Relaxed structures: Mo2V2S5Se3

The amount of As in Mo2V2S5Se3 was varied, by putting it in place of one Se atom (site 2 of 3) in cells of 36 and 24 atoms. In each cell the atoms and the lattice relaxed.

As substituting for Se (site 2 of 3) in Mo2V2S5Se3 (P3m1), 11.1% As, spin-polarized, relaxed in PBE+D3(BJ) (GPAW):
{"group": "P31m", "cell": {"a": 5.545, "c": 23.896}, "sites": [["As", "1a", 0, 0, 0.4445], ["Mo", "3c", 0, 0.6667, 0.8752], ["Mo", "3c", 0, 0.6673, 0.3712], ["S", "1a", 0, 0, 0.308], ["S", "1a", 0, 0, 0.8105], ["S", "1a", 0, 0, 0.94], ["S", "2b", "1/3", "2/3", 0.3075], ["S", "2b", "1/3", "2/3", 0.8105], ["S", "2b", "1/3", "2/3", 0.94], ["S", "3c", 0, 0.6662, 0.6918], ["S", "3c", 0, 0.6666, 0.0588], ["Se", "2b", "1/3", "2/3", 0.4428], ["Se", "3c", 0, 0.6668, 0.1881], ["Se", "3c", 0, 0.6682, 0.5628], ["V", "1a", 0, 0, 0.1186], ["V", "1a", 0, 0, 0.6324], ["V", "2b", "1/3", "2/3", 0.1186], ["V", "2b", "1/3", "2/3", 0.6319]]}

As substituting for Se (site 2 of 3) in Mo2V2S5Se3 (P3m1), 16.7% As, spin-polarized, relaxed in PBE+D3(BJ) (GPAW):
24
Lattice="2.7605 0 -1.5938 -2.7605 0 -1.5938 0 48.1164 0" pbc="T T T"
S 0.92 1.47 -1.594
Se 0.92 4.565 -1.594
Mo 0.92 8.965 -1.594
Se 0.92 13.499 -1.594
S 0.92 16.585 -1.594
Mo 0.92 20.969 -1.594
S 0.92 25.37 -1.594
Se 0.92 28.468 -1.594
Mo 0.92 32.945 -1.594
Se 0.92 37.694 -1.594
S 0.92 40.79 -1.594
Mo 0.92 45.196 -1.594
V 0 2.902 0
S 0 7.448 0
As 0 10.802 0
V 0 15.161 0
S 0 19.418 0
S 0 22.521 0
V 0 26.802 0
S 0 31.41 0
Se 0 34.666 0
V 0 39.36 0
S 0 43.643 0
S 0 46.746 0
